Relaxed structures: AgCu2Cl3

Films of AgCu2Cl3 with (100) faces were cut to different thicknesses. Each has the bulk's composition, and bare surfaces. Indices refer to the conventional cell of the ordered crystal (I-4m2). On the cubic axes of the simpler crystal in which Cu and Ag aren't told apart, (100) is of the type {110}. The in-plane lattice was held at the bulk's, and all atoms relaxed.

The (100) surface of AgCu2Cl3 (I-4m2), 3.8 Å film, relaxed in PBEsol (VASP):
12
Lattice="3.7738 0 0 0 17.3046 0 0 0 14.8851" pbc="T T F"
Cl 1.887 8.413 5.308
Cu 0 7.813 6.367
Cu 1.887 9.828 6.977
Cl 1.887 14.821 7.042
Cl 1.887 2.155 7.109
Ag 0 13.21 7.391
Ag 1.887 4.558 7.494
Cl 0 6.169 7.843
Cl 0 10.807 7.776
Cu 0 1.175 7.909
Cu 1.887 16.465 8.518
Cl 0 17.065 9.578

The (100) surface of AgCu2Cl3 (I-4m2), 5.7 Å film, relaxed in PBEsol (VASP):
18
Lattice="3.7738 0 0 0 17.3046 0 0 0 16.7703" pbc="T T F"
Cl 1.887 2.638 6.132
Cl 1.887 14.778 6.244
Cl 1.887 8.626 6.264
Ag 0 13.279 7.031
Cu 0 1.838 7.104
Cu 0 7.722 7.148
Ag 1.887 3.684 8.385
Cl 0 5.82 8.385
Cu 1.887 9.234 8.385
Cl 0 11.164 8.385
Cu 1.887 15.107 8.385
Cl 0 17.298 8.385
Cu 0 7.722 9.622
Cu 0 1.838 9.667
Ag 0 13.279 9.74
Cl 1.887 8.626 10.506
Cl 1.887 14.778 10.526
Cl 1.887 2.638 10.638

The (100) surface of AgCu2Cl3 (I-4m2), 7.5 Å film, relaxed in PBEsol (VASP):
24
Lattice="3.7738 0 0 0 17.3046 0 0 0 18.6554" pbc="T T F"
Cl 1.887 8.798 6.086
Cl 1.887 14.775 6.337
Cl 1.887 2.495 6.671
Cu 0 8.091 7.025
Cu 0 1.646 7.473
Ag 0 13.48 7.463
Cl 0 6.059 8.033
Cu 1.887 9.6 8.222
Cl 0 11.103 8.215
Ag 1.887 4.243 8.485
Cu 1.887 15.183 8.477
Cl 0 17.01 8.573
Cl 1.887 8.357 10.082
Cu 0 6.53 10.178
Ag 0 12.895 10.17
Cu 0 0.947 10.433
Cl 1.887 2.451 10.44
Cl 1.887 14.711 10.622
Ag 1.887 4.828 11.192
Cu 1.887 10.299 11.182
Cu 1.887 16.743 11.631
Cl 0 11.147 11.984
Cl 0 6.122 12.319
Cl 0 0.145 12.569
